Relaxed structures: In2Ga3As4Sb

Biaxial strain was applied to In2Ga3As4Sb in the (0001) plane. Positive strain is tensile. Indices refer to the conventional cell of the ordered crystal (R3m). The atoms and the rest of the lattice relaxed, so that the only stress is the imposed one.

In2Ga3As4Sb (R3m), relaxed in r2SCAN (our DFT code):
{"group": "R3m", "cell": {"a": 4.193, "c": 51.808}, "sites": [["As", "3a", 0, 0, 0.1476], ["As", "3a", 0, 0, 0.3493], ["As", "3a", 0, 0, 0.7446], ["As", "3a", 0, 0, 0.9542], ["Ga", "3a", 0, 0, 0.0018], ["Ga", "3a", 0, 0, 0.3968], ["Ga", "3a", 0, 0, 0.6066], ["In", "3a", 0, 0, 0.198], ["In", "3a", 0, 0, 0.7956], ["Sb", "3a", 0, 0, 0.5554]]}

In2Ga3As4Sb (R3m), relaxed in PBEsol (our DFT code):
{"group": "R3m", "cell": {"a": 4.18, "c": 51.644}, "sites": [["As", "3a", 0, 0, 0.1476], ["As", "3a", 0, 0, 0.3493], ["As", "3a", 0, 0, 0.7446], ["As", "3a", 0, 0, 0.9541], ["Ga", "3a", 0, 0, 0.0019], ["Ga", "3a", 0, 0, 0.3969], ["Ga", "3a", 0, 0, 0.6067], ["In", "3a", 0, 0, 0.1979], ["In", "3a", 0, 0, 0.7956], ["Sb", "3a", 0, 0, 0.5555]]}

In2Ga3As4Sb (R3m), relaxed in SG4 (VASP):
{"group": "R3m", "cell": {"a": 4.173, "c": 51.601}, "sites": [["As", "3a", 0, 0, 0.0458], ["As", "3a", 0, 0, 0.2555], ["As", "3a", 0, 0, 0.6508], ["As", "3a", 0, 0, 0.8525], ["Ga", "3a", 0, 0, 0.3932], ["Ga", "3a", 0, 0, 0.6031], ["Ga", "3a", 0, 0, 0.9981], ["In", "3a", 0, 0, 0.2046], ["In", "3a", 0, 0, 0.8021], ["Sb", "3a", 0, 0, 0.4444]]}

In2Ga3As4Sb (R3m), relaxed in HSE06 (our DFT code):
{"group": "R3m", "cell": {"a": 4.196, "c": 51.889}, "sites": [["As", "3a", 0, 0, 0.0461], ["As", "3a", 0, 0, 0.2549], ["As", "3a", 0, 0, 0.6506], ["As", "3a", 0, 0, 0.8522], ["Ga", "3a", 0, 0, 0.3941], ["Ga", "3a", 0, 0, 0.603], ["Ga", "3a", 0, 0, 0.9984], ["In", "3a", 0, 0, 0.2039], ["In", "3a", 0, 0, 0.8018], ["Sb", "3a", 0, 0, 0.445]]}

In2Ga3As4Sb (R3m), -2% biaxial strain in the (0001) plane, relaxed in r2SCAN (our DFT code):
{"group": "R3m", "cell": {"a": 4.109, "c": 52.338}, "sites": [["As", "3a", 0, 0, 0.1479], ["As", "3a", 0, 0, 0.3495], ["As", "3a", 0, 0, 0.7447], ["As", "3a", 0, 0, 0.9545], ["Ga", "3a", 0, 0, 0.0016], ["Ga", "3a", 0, 0, 0.3965], ["Ga", "3a", 0, 0, 0.6065], ["In", "3a", 0, 0, 0.1976], ["In", "3a", 0, 0, 0.7951], ["Sb", "3a", 0, 0, 0.556]]}

In2Ga3As4Sb (R3m), -2% biaxial strain in the (0001) plane, relaxed in PBEsol (our DFT code):
{"group": "R3m", "cell": {"a": 4.096, "c": 52.23}, "sites": [["As", "3a", 0, 0, 0.1479], ["As", "3a", 0, 0, 0.3496], ["As", "3a", 0, 0, 0.7448], ["As", "3a", 0, 0, 0.9545], ["Ga", "3a", 0, 0, 0.0016], ["Ga", "3a", 0, 0, 0.3966], ["Ga", "3a", 0, 0, 0.6065], ["In", "3a", 0, 0, 0.1975], ["In", "3a", 0, 0, 0.7951], ["Sb", "3a", 0, 0, 0.556]]}

In2Ga3As4Sb (R3m), -2% biaxial strain in the (0001) plane, relaxed in SG4 (VASP):
{"group": "R3m", "cell": {"a": 4.089, "c": 52.244}, "sites": [["As", "3a", 0, 0, 0.0454], ["As", "3a", 0, 0, 0.2553], ["As", "3a", 0, 0, 0.6505], ["As", "3a", 0, 0, 0.8522], ["Ga", "3a", 0, 0, 0.3933], ["Ga", "3a", 0, 0, 0.6035], ["Ga", "3a", 0, 0, 0.9983], ["In", "3a", 0, 0, 0.2051], ["In", "3a", 0, 0, 0.8026], ["Sb", "3a", 0, 0, 0.4438]]}

In2Ga3As4Sb (R3m), -2% biaxial strain in the (0001) plane, relaxed in HSE06 (our DFT code):
{"group": "R3m", "cell": {"a": 4.112, "c": 52.413}, "sites": [["As", "3a", 0, 0, 0.148], ["As", "3a", 0, 0, 0.3496], ["As", "3a", 0, 0, 0.7451], ["As", "3a", 0, 0, 0.9543], ["Ga", "3a", 0, 0, 0.0014], ["Ga", "3a", 0, 0, 0.3967], ["Ga", "3a", 0, 0, 0.606], ["In", "3a", 0, 0, 0.1978], ["In", "3a", 0, 0, 0.7955], ["Sb", "3a", 0, 0, 0.5556]]}

In2Ga3As4Sb (R3m), -1% biaxial strain in the (0001) plane, relaxed in r2SCAN (our DFT code):
{"group": "R3m", "cell": {"a": 4.151, "c": 52.068}, "sites": [["As", "3a", 0, 0, 0.1477], ["As", "3a", 0, 0, 0.3494], ["As", "3a", 0, 0, 0.7447], ["As", "3a", 0, 0, 0.9543], ["Ga", "3a", 0, 0, 0.0017], ["Ga", "3a", 0, 0, 0.3967], ["Ga", "3a", 0, 0, 0.6066], ["In", "3a", 0, 0, 0.1978], ["In", "3a", 0, 0, 0.7954], ["Sb", "3a", 0, 0, 0.5557]]}

In2Ga3As4Sb (R3m), -1% biaxial strain in the (0001) plane, relaxed in PBEsol (our DFT code):
{"group": "R3m", "cell": {"a": 4.138, "c": 51.925}, "sites": [["As", "3a", 0, 0, 0.1477], ["As", "3a", 0, 0, 0.3494], ["As", "3a", 0, 0, 0.7447], ["As", "3a", 0, 0, 0.9543], ["Ga", "3a", 0, 0, 0.0018], ["Ga", "3a", 0, 0, 0.3967], ["Ga", "3a", 0, 0, 0.6066], ["In", "3a", 0, 0, 0.1977], ["In", "3a", 0, 0, 0.7953], ["Sb", "3a", 0, 0, 0.5557]]}

In2Ga3As4Sb (R3m), -1% biaxial strain in the (0001) plane, relaxed in SG4 (VASP):
{"group": "R3m", "cell": {"a": 4.131, "c": 51.893}, "sites": [["As", "3a", 0, 0, 0.1477], ["As", "3a", 0, 0, 0.3494], ["As", "3a", 0, 0, 0.7446], ["As", "3a", 0, 0, 0.9544], ["Ga", "3a", 0, 0, 0.0018], ["Ga", "3a", 0, 0, 0.3967], ["Ga", "3a", 0, 0, 0.6068], ["In", "3a", 0, 0, 0.1977], ["In", "3a", 0, 0, 0.7952], ["Sb", "3a", 0, 0, 0.5559]]}

In2Ga3As4Sb (R3m), -1% biaxial strain in the (0001) plane, relaxed in HSE06 (our DFT code):
{"group": "R3m", "cell": {"a": 4.154, "c": 52.148}, "sites": [["As", "3a", 0, 0, 0.0459], ["As", "3a", 0, 0, 0.2549], ["As", "3a", 0, 0, 0.6505], ["As", "3a", 0, 0, 0.8521], ["Ga", "3a", 0, 0, 0.394], ["Ga", "3a", 0, 0, 0.6031], ["Ga", "3a", 0, 0, 0.9985], ["In", "3a", 0, 0, 0.2042], ["In", "3a", 0, 0, 0.802], ["Sb", "3a", 0, 0, 0.4447]]}

In2Ga3As4Sb (R3m), +1% biaxial strain in the (0001) plane, relaxed in r2SCAN (our DFT code):
{"group": "R3m", "cell": {"a": 4.235, "c": 51.554}, "sites": [["As", "3a", 0, 0, 0.1475], ["As", "3a", 0, 0, 0.3492], ["As", "3a", 0, 0, 0.7446], ["As", "3a", 0, 0, 0.954], ["Ga", "3a", 0, 0, 0.0019], ["Ga", "3a", 0, 0, 0.397], ["Ga", "3a", 0, 0, 0.6066], ["In", "3a", 0, 0, 0.1982], ["In", "3a", 0, 0, 0.7959], ["Sb", "3a", 0, 0, 0.5552]]}

In2Ga3As4Sb (R3m), +1% biaxial strain in the (0001) plane, relaxed in PBEsol (our DFT code):
{"group": "R3m", "cell": {"a": 4.221, "c": 51.368}, "sites": [["As", "3a", 0, 0, 0.1474], ["As", "3a", 0, 0, 0.3492], ["As", "3a", 0, 0, 0.7445], ["As", "3a", 0, 0, 0.954], ["Ga", "3a", 0, 0, 0.002], ["Ga", "3a", 0, 0, 0.3971], ["Ga", "3a", 0, 0, 0.6067], ["In", "3a", 0, 0, 0.1981], ["In", "3a", 0, 0, 0.7958], ["Sb", "3a", 0, 0, 0.5552]]}

In2Ga3As4Sb (R3m), +1% biaxial strain in the (0001) plane, relaxed in SG4 (VASP):
{"group": "R3m", "cell": {"a": 4.214, "c": 51.318}, "sites": [["As", "3a", 0, 0, 0.1474], ["As", "3a", 0, 0, 0.3491], ["As", "3a", 0, 0, 0.7444], ["As", "3a", 0, 0, 0.954], ["Ga", "3a", 0, 0, 0.002], ["Ga", "3a", 0, 0, 0.397], ["Ga", "3a", 0, 0, 0.6069], ["In", "3a", 0, 0, 0.198], ["In", "3a", 0, 0, 0.7957], ["Sb", "3a", 0, 0, 0.5554]]}

In2Ga3As4Sb (R3m), +1% biaxial strain in the (0001) plane, relaxed in HSE06 (our DFT code):
{"group": "R3m", "cell": {"a": 4.238, "c": 51.649}, "sites": [["As", "3a", 0, 0, 0.1477], ["As", "3a", 0, 0, 0.3494], ["As", "3a", 0, 0, 0.7451], ["As", "3a", 0, 0, 0.9538], ["Ga", "3a", 0, 0, 0.0016], ["Ga", "3a", 0, 0, 0.3972], ["Ga", "3a", 0, 0, 0.6059], ["In", "3a", 0, 0, 0.1984], ["In", "3a", 0, 0, 0.7963], ["Sb", "3a", 0, 0, 0.5547]]}

In2Ga3As4Sb (R3m), +2% biaxial strain in the (0001) plane, relaxed in r2SCAN (our DFT code):
{"group": "R3m", "cell": {"a": 4.276, "c": 51.306}, "sites": [["As", "3a", 0, 0, 0.1473], ["As", "3a", 0, 0, 0.3491], ["As", "3a", 0, 0, 0.7446], ["As", "3a", 0, 0, 0.9539], ["Ga", "3a", 0, 0, 0.002], ["Ga", "3a", 0, 0, 0.3971], ["Ga", "3a", 0, 0, 0.6066], ["In", "3a", 0, 0, 0.1983], ["In", "3a", 0, 0, 0.7961], ["Sb", "3a", 0, 0, 0.5549]]}

In2Ga3As4Sb (R3m), +2% biaxial strain in the (0001) plane, relaxed in PBEsol (our DFT code):
{"group": "R3m", "cell": {"a": 4.263, "c": 51.1}, "sites": [["As", "3a", 0, 0, 0.0462], ["As", "3a", 0, 0, 0.2555], ["As", "3a", 0, 0, 0.6509], ["As", "3a", 0, 0, 0.8527], ["Ga", "3a", 0, 0, 0.3932], ["Ga", "3a", 0, 0, 0.6027], ["Ga", "3a", 0, 0, 0.9979], ["In", "3a", 0, 0, 0.204], ["In", "3a", 0, 0, 0.8017], ["Sb", "3a", 0, 0, 0.4451]]}

In2Ga3As4Sb (R3m), +2% biaxial strain in the (0001) plane, relaxed in SG4 (VASP):
{"group": "R3m", "cell": {"a": 4.256, "c": 51.035}, "sites": [["As", "3a", 0, 0, 0.1472], ["As", "3a", 0, 0, 0.349], ["As", "3a", 0, 0, 0.7443], ["As", "3a", 0, 0, 0.9538], ["Ga", "3a", 0, 0, 0.0022], ["Ga", "3a", 0, 0, 0.3972], ["Ga", "3a", 0, 0, 0.607], ["In", "3a", 0, 0, 0.1982], ["In", "3a", 0, 0, 0.7959], ["Sb", "3a", 0, 0, 0.5551]]}

In2Ga3As4Sb (R3m), +2% biaxial strain in the (0001) plane, relaxed in HSE06 (our DFT code):
{"group": "R3m", "cell": {"a": 4.28, "c": 51.42}, "sites": [["As", "3a", 0, 0, 0.1476], ["As", "3a", 0, 0, 0.3493], ["As", "3a", 0, 0, 0.7451], ["As", "3a", 0, 0, 0.9536], ["Ga", "3a", 0, 0, 0.0017], ["Ga", "3a", 0, 0, 0.3973], ["Ga", "3a", 0, 0, 0.6059], ["In", "3a", 0, 0, 0.1985], ["In", "3a", 0, 0, 0.7966], ["Sb", "3a", 0, 0, 0.5544]]}

In2Ga3As4Sb (R3m), +2% biaxial strain in the (0001) plane, other dimensions held, relaxed in r2SCAN (our DFT code):
{"group": "R3m", "cell": {"a": 4.276, "c": 51.813}, "sites": [["As", "3a", 0, 0, 0.1475], ["As", "3a", 0, 0, 0.3492], ["As", "3a", 0, 0, 0.7447], ["As", "3a", 0, 0, 0.954], ["Ga", "3a", 0, 0, 0.0019], ["Ga", "3a", 0, 0, 0.397], ["Ga", "3a", 0, 0, 0.6065], ["In", "3a", 0, 0, 0.1982], ["In", "3a", 0, 0, 0.796], ["Sb", "3a", 0, 0, 0.5549]]}

In2Ga3As4Sb (R3m), +2% biaxial strain in the (0001) plane, other dimensions held, relaxed in PBEsol (our DFT code):
{"group": "R3m", "cell": {"a": 4.263, "c": 51.645}, "sites": [["As", "3a", 0, 0, 0.0461], ["As", "3a", 0, 0, 0.2554], ["As", "3a", 0, 0, 0.6508], ["As", "3a", 0, 0, 0.8526], ["Ga", "3a", 0, 0, 0.3934], ["Ga", "3a", 0, 0, 0.6029], ["Ga", "3a", 0, 0, 0.998], ["In", "3a", 0, 0, 0.204], ["In", "3a", 0, 0, 0.8018], ["Sb", "3a", 0, 0, 0.445]]}

In2Ga3As4Sb (R3m), +2% biaxial strain in the (0001) plane, other dimensions held, relaxed in SG4 (VASP):
{"group": "R3m", "cell": {"a": 4.256, "c": 51.59}, "sites": [["As", "3a", 0, 0, 0.1474], ["As", "3a", 0, 0, 0.3492], ["As", "3a", 0, 0, 0.7445], ["As", "3a", 0, 0, 0.9539], ["Ga", "3a", 0, 0, 0.002], ["Ga", "3a", 0, 0, 0.3971], ["Ga", "3a", 0, 0, 0.6068], ["In", "3a", 0, 0, 0.1981], ["In", "3a", 0, 0, 0.7959], ["Sb", "3a", 0, 0, 0.5551]]}

In2Ga3As4Sb (R3m), +2% biaxial strain in the (0001) plane, other dimensions held, relaxed in HSE06 (our DFT code):
{"group": "R3m", "cell": {"a": 4.28, "c": 51.885}, "sites": [["As", "3a", 0, 0, 0.1476], ["As", "3a", 0, 0, 0.3494], ["As", "3a", 0, 0, 0.7451], ["As", "3a", 0, 0, 0.9537], ["Ga", "3a", 0, 0, 0.0016], ["Ga", "3a", 0, 0, 0.3972], ["Ga", "3a", 0, 0, 0.6058], ["In", "3a", 0, 0, 0.1984], ["In", "3a", 0, 0, 0.7965], ["Sb", "3a", 0, 0, 0.5545]]}
